Relaxed structures: TiS2

One point defect at a time was put into strained TiS2: S interstitial; N interstitial. The perfect cell has 27 atoms. Its lattice was held, and the atoms relaxed.

A neutral S interstitial in TiS2 (P-3m1), under +1% of biaxial strain in the (0001) plane, 27-atom cell, relaxed in rev-vdW-DF2 (VASP):
28
Lattice="-5.1249 2.9589 -5.6119 5.1249 2.9589 -5.6119 0 -5.9178 -5.6119" pbc="T T T"
S -1.658 -1.015 -12.714
S 0.047 1.991 -12.631
S 1.75 -1.01 -12.547
Ti 0.021 -0.039 -11.272
Ti 1.769 -2.994 -11.105
Ti 1.537 3.058 -10.983
S -3.347 -1.838 -9.915
S -1.79 0.858 -9.915
S -0.013 -1.965 -9.807
S 3.472 -1.951 -9.843
S 1.724 0.908 -9.761
S -0.425 3.017 -9.524
S 0.591 4.778 -9.524
S -0.029 -3.851 -7.155
S 1.613 -1.008 -7.155
S -1.796 -0.936 -6.974
S -3.409 1.923 -7.02
S 3.45 1.953 -6.993
S 0.041 1.948 -6.935
Ti 0.028 -5.725 -5.829
Ti 1.701 -2.955 -5.772
Ti 3.264 -0.12 -5.829
Ti -1.664 2.96 -5.66
Ti -1.746 -2.855 -5.597
Ti -0.109 -0.019 -5.597
S 0.02 -1.984 -4.234
S 1.717 0.927 -4.231
S -1.633 1.012 -4.149

A neutral S interstitial in TiS2 (P-3m1), under +1% of biaxial strain in the (0001) plane, 27-atom cell, relaxed in LDA (SIESTA):
28
Lattice="-5.1249 2.9589 -5.3568 5.1249 2.9589 -5.3568 0 -5.9178 -5.3568" pbc="T T T"
S -1.658 -1.016 -12.164
S 0.041 1.979 -12.117
S 1.752 -1.01 -11.99
Ti 0.021 -0.033 -10.748
Ti 1.77 -2.995 -10.589
Ti 1.538 3.057 -10.508
S 3.484 -1.95 -9.363
S -3.351 -1.848 -9.412
S -1.784 0.867 -9.412
S -0.012 -1.966 -9.315
S 1.724 0.923 -9.278
S -0.427 3.013 -9.083
S 0.594 4.781 -9.083
S -0.025 -3.83 -6.868
S 1.596 -1.022 -6.868
S -3.402 1.934 -6.761
S -1.79 -0.939 -6.705
S 3.448 1.954 -6.722
S 0.043 1.947 -6.633
Ti 0.022 -5.719 -5.594
Ti 3.255 -0.119 -5.594
Ti 1.708 -2.959 -5.492
Ti -1.669 2.957 -5.391
Ti -1.743 -2.851 -5.339
Ti -0.111 -0.024 -5.339
S 0.022 -1.985 -3.988
S 1.722 0.917 -4.007
S -1.645 1.005 -3.922

A neutral N interstitial in TiS2 (P-3m1), under +1% of biaxial strain in the (0001) plane, 27-atom cell, relaxed in rev-vdW-DF2 (VASP):
28
Lattice="-5.1249 2.9589 -5.6119 5.1249 2.9589 -5.6119 0 -5.9178 -5.6119" pbc="T T T"
S -0.028 1.878 -12.774
S 1.732 -1.011 -12.681
S -1.737 -0.957 -12.559
Ti 0.06 0.022 -11.24
Ti -1.521 3.024 -11.077
Ti 0.049 5.743 -11.077
N 0.364 3.748 -10.534
S 3.379 -1.893 -9.85
S 1.769 1.05 -9.936
S -3.377 -2.021 -9.8
S 0.019 -1.971 -9.844
S -1.635 0.996 -9.8
S -0.481 4.236 -9.21
S -1.569 -1.054 -7.177
S -3.337 2.064 -7.162
S 0.044 1.984 -7.069
S 0.065 -4.026 -6.978
S 1.823 -0.983 -6.978
S 3.466 1.957 -6.979
Ti -3.39 -0.003 -5.95
Ti -1.672 -2.968 -5.702
Ti 0.037 -0.008 -5.702
Ti 1.679 -2.929 -5.592
Ti -1.686 2.915 -5.628
Ti 1.736 2.956 -5.61
S -1.722 0.921 -4.324
S -0.01 -1.954 -4.223
S 1.632 0.999 -4.238

A neutral N interstitial in TiS2 (P-3m1), under +1% of biaxial strain in the (0001) plane, 27-atom cell, relaxed in LDA (SIESTA):
28
Lattice="-5.1249 2.9589 -5.3568 5.1249 2.9589 -5.3568 0 -5.9178 -5.3568" pbc="T T T"
S -0.022 1.86 -12.236
S 1.725 -1.015 -12.142
S -1.751 -0.949 -12.005
Ti 1.728 -2.957 -10.7
Ti 0.065 0.028 -10.717
Ti -1.505 3.032 -10.58
Ti 0.05 5.725 -10.58
N 0.365 3.747 -10.07
S 3.389 -1.897 -9.366
S 1.774 1.054 -9.446
S -3.382 -2.023 -9.321
S 0.022 -1.973 -9.348
S -1.636 1.001 -9.321
S -0.502 4.248 -8.742
S -1.559 -1.06 -6.893
S -3.319 2.068 -6.879
S 0.045 1.992 -6.785
S 0.061 -4.027 -6.7
S 1.821 -0.979 -6.7
S 3.46 1.961 -6.708
Ti -3.382 -0.007 -5.696
Ti -1.672 -2.971 -5.446
Ti 0.04 -0.006 -5.446
Ti -1.689 2.908 -5.36
Ti 1.664 -2.92 -5.338
S -1.723 0.915 -4.089
S -0.018 -1.949 -3.992
S 1.64 0.991 -4.009
